Relaxed structures: In3PSb2

In In3PSb2, one Sb atom in 8 (site 1 of 2) was replaced by S or Te. All runs used one cell of 24 atoms, in which the atoms and the lattice relaxed.

In3PSb2 (P3m1), relaxed in PBE+SOC (our DFT code):
{"group": "P3m1", "cell": {"a": 4.532, "c": 11.132}, "sites": [["In", "1a", 0, 0, 0.3516], ["In", "1b", "1/3", "2/3", 0.6478], ["In", "1c", "2/3", "1/3", 0.999], ["P", "1b", "1/3", "2/3", 0.4157], ["Sb", "1a", 0, 0, 0.0931], ["Sb", "1c", "2/3", "1/3", 0.7429]]}

In3PSb2 (P3m1), relaxed in r2SCAN+D4+SOC (our DFT code):
{"group": "P3m1", "cell": {"a": 4.465, "c": 10.972}, "sites": [["In", "1a", 0, 0, 0.3511], ["In", "1b", "1/3", "2/3", 0.999], ["In", "1c", "2/3", "1/3", 0.6482], ["P", "1c", "2/3", "1/3", 0.4155], ["Sb", "1a", 0, 0, 0.0932], ["Sb", "1b", "1/3", "2/3", 0.743]]}

S substituting for Sb (site 1 of 2) in In3PSb2 (P3m1), 1 in 8, relaxed in r2SCAN (our DFT code):
{"group": "P3m1", "cell": {"a": 8.938, "c": 10.937}, "sites": [["In", "1a", 0, 0, 0.0191], ["In", "1b", "1/3", "2/3", 0.3579], ["In", "1c", "2/3", "1/3", 0.6403], ["In", "3d", 0.0001, 0.5, 0.9971], ["In", "3d", 0.1655, 0.3311, 0.6491], ["In", "3d", 0.3269, 0.1634, 0.3484], ["P", "1b", "1/3", "2/3", 0.5913], ["P", "3d", 0.3293, 0.1646, 0.5816], ["S", "1a", 0, 0, 0.265], ["Sb", "1c", "2/3", "1/3", 0.9017], ["Sb", "3d", 0.0035, 0.5018, 0.2548], ["Sb", "3d", 0.1634, 0.3268, 0.9106]]}

S substituting for Sb (site 1 of 2) in In3PSb2 (P3m1), 1 in 8, relaxed in PBEsol (VASP):
{"group": "P3m1", "cell": {"a": 8.886, "c": 10.881}, "sites": [["In", "1a", 0, 0, 0.021], ["In", "1b", "1/3", "2/3", 0.359], ["In", "1c", "2/3", "1/3", 0.6397], ["In", "3d", 0.0003, 0.5002, 0.9967], ["In", "3d", 0.1653, 0.3307, 0.649], ["In", "3d", 0.3268, 0.1634, 0.3482], ["P", "1b", "1/3", "2/3", 0.5926], ["P", "3d", 0.3294, 0.1647, 0.5817], ["S", "1a", 0, 0, 0.2655], ["Sb", "1c", "2/3", "1/3", 0.9011], ["Sb", "3d", 0.0041, 0.502, 0.2544], ["Sb", "3d", 0.163, 0.3259, 0.9103]]}

S substituting for Sb (site 1 of 2) in In3PSb2 (P3m1), 1 in 8, relaxed in PBE+SOC (our DFT code):
{"group": "P3m1", "cell": {"a": 9.032, "c": 11.06}, "sites": [["In", "1a", 0, 0, 0.019], ["In", "1b", "1/3", "2/3", 0.3585], ["In", "1c", "2/3", "1/3", 0.6401], ["In", "3d", 0.0002, 0.5001, 0.9971], ["In", "3d", 0.1655, 0.331, 0.6487], ["In", "3d", 0.3271, 0.1636, 0.3489], ["P", "1b", "1/3", "2/3", 0.5913], ["P", "3d", 0.3292, 0.1646, 0.5816], ["S", "1a", 0, 0, 0.2649], ["Sb", "1c", "2/3", "1/3", 0.9017], ["Sb", "3d", 0.004, 0.502, 0.2547], ["Sb", "3d", 0.1635, 0.327, 0.9105]]}

S substituting for Sb (site 1 of 2) in In3PSb2 (P3m1), 1 in 8, relaxed in r2SCAN+D4+SOC (our DFT code):
{"group": "P3m1", "cell": {"a": 8.901, "c": 10.894}, "sites": [["In", "1a", 0, 0, 0.0199], ["In", "1b", "1/3", "2/3", 0.3584], ["In", "1c", "2/3", "1/3", 0.64], ["In", "3d", 0.0002, 0.5001, 0.997], ["In", "3d", 0.1655, 0.3309, 0.649], ["In", "3d", 0.3268, 0.1634, 0.3483], ["P", "1b", "1/3", "2/3", 0.5919], ["P", "3d", 0.3293, 0.1647, 0.5816], ["S", "1a", 0, 0, 0.2653], ["Sb", "1c", "2/3", "1/3", 0.9014], ["Sb", "3d", 0.0036, 0.5018, 0.2547], ["Sb", "3d", 0.1632, 0.3265, 0.9104]]}

Te substituting for Sb (site 1 of 2) in In3PSb2 (P3m1), 1 in 8, relaxed in r2SCAN (our DFT code):
{"group": "P3m1", "cell": {"a": 9.027, "c": 11.024}, "sites": [["In", "1a", 0, 0, 0.9901], ["In", "1b", "1/3", "2/3", 0.3582], ["In", "1c", "2/3", "1/3", 0.645], ["In", "3d", 0.1669, 0.3338, 0.6458], ["In", "3d", 0.3462, 0.1731, 0.3569], ["In", "3d", 0.5009, 0.0018, 0.9989], ["P", "1b", "1/3", "2/3", 0.5888], ["P", "3d", 0.3318, 0.1659, 0.5872], ["Sb", "1c", "2/3", "1/3", 0.9049], ["Sb", "3d", 0.0042, 0.5021, 0.2562], ["Sb", "3d", 0.168, 0.3359, 0.9066], ["Te", "1a", 0, 0, 0.2585]]}

Te substituting for Sb (site 1 of 2) in In3PSb2 (P3m1), 1 in 8, relaxed in PBEsol (VASP):
{"group": "P3m1", "cell": {"a": 8.967, "c": 10.98}, "sites": [["In", "1a", 0, 0, 0.9914], ["In", "1b", "1/3", "2/3", 0.3589], ["In", "1c", "2/3", "1/3", 0.6449], ["In", "3d", 0.1667, 0.3335, 0.6461], ["In", "3d", 0.3459, 0.1729, 0.3567], ["In", "3d", 0.5009, 0.0018, 0.999], ["P", "1b", "1/3", "2/3", 0.5895], ["P", "3d", 0.3318, 0.1659, 0.5872], ["Sb", "1c", "2/3", "1/3", 0.9043], ["Sb", "3d", 0.0047, 0.5024, 0.2558], ["Sb", "3d", 0.168, 0.3359, 0.9062], ["Te", "1a", 0, 0, 0.2582]]}

Te substituting for Sb (site 1 of 2) in In3PSb2 (P3m1), 1 in 8, relaxed in PBE+SOC (our DFT code):
{"group": "P3m1", "cell": {"a": 9.118, "c": 11.156}, "sites": [["In", "1a", 0, 0, 0.9903], ["In", "1b", "1/3", "2/3", 0.3586], ["In", "1c", "2/3", "1/3", 0.6451], ["In", "3d", 0.1668, 0.3336, 0.6458], ["In", "3d", 0.346, 0.173, 0.357], ["In", "3d", 0.5009, 0.0018, 0.9991], ["P", "1b", "1/3", "2/3", 0.5886], ["P", "3d", 0.3319, 0.166, 0.5868], ["Sb", "1c", "2/3", "1/3", 0.9049], ["Sb", "3d", 0.0044, 0.5022, 0.2562], ["Sb", "3d", 0.1681, 0.3362, 0.9065], ["Te", "1a", 0, 0, 0.2582]]}

Te substituting for Sb (site 1 of 2) in In3PSb2 (P3m1), 1 in 8, relaxed in r2SCAN+D4+SOC (our DFT code):
{"group": "P3m1", "cell": {"a": 8.992, "c": 10.978}, "sites": [["In", "1a", 0, 0, 0.9902], ["In", "1b", "1/3", "2/3", 0.3585], ["In", "1c", "2/3", "1/3", 0.6447], ["In", "3d", 0.1669, 0.3337, 0.6456], ["In", "3d", 0.3462, 0.1731, 0.357], ["In", "3d", 0.501, 0.0019, 0.9988], ["P", "1b", "1/3", "2/3", 0.5893], ["P", "3d", 0.3318, 0.1659, 0.5876], ["Sb", "1c", "2/3", "1/3", 0.9045], ["Sb", "3d", 0.0043, 0.5022, 0.2561], ["Sb", "3d", 0.168, 0.3359, 0.9064], ["Te", "1a", 0, 0, 0.2584]]}
